Ca2Ru2N3F3 (Fmm2)

Ca2Ru2N3F3 was built from Sr2Ru2N3F3 (Fmm2; itself made from SrRuO3 by substitution) by replacing Sr by Ca.

Method
The geometry is from PBE (VASP, 520 eV cutoff) under symmetry constraints.

Computing times, on virtual CPUs of a shared server
Method | k-points | One run
PBE (VASP) | 6×6×6 | 3.1 min on 6 CPUs
SCAN (VASP) | 6×6×6 | 6.9 min on 6 CPUs
One run is the wall time to compute the 10-atom cell from scratch, at fixed geometry with those k-points, plus any analysis of its bands, orbitals and charges, which differs between methods.

A machine-learned potential finds that this structure, once disturbed, distorts and gains at least 34 meV per atom. The density of states is a broadened average over interpolated bands, and can be 20% or more from the value at the Fermi level itself.

Structure
The crystal is orthorhombic, Fmm2 (No. 42), with a = 7.536 Å, b = 13.065 Å, c = 7.322 Å. Its sites are N 8d (0.195, 0, 0.456), 4a (0, 0, 0.153); F 4a (0, 0, 0.765), 8b (1/4, 1/4, 0.436); Ca 8c (0, 0.1580, 0.449); Ru 8d (0.227, 0, 0.200).

Properties
Formation energy (eV/atom): PBE gives −1.267
Volume per atom (Å³): PBE gives 18.03
Density of states at E_F (states/eV per atom): PBE gives 0.19

It has no band gap in PBE, and the states at the Fermi level are mainly Ru d and N p. The machine-learned potential SevenNet-l3i5 has no result, as it relaxes the parent to another structure.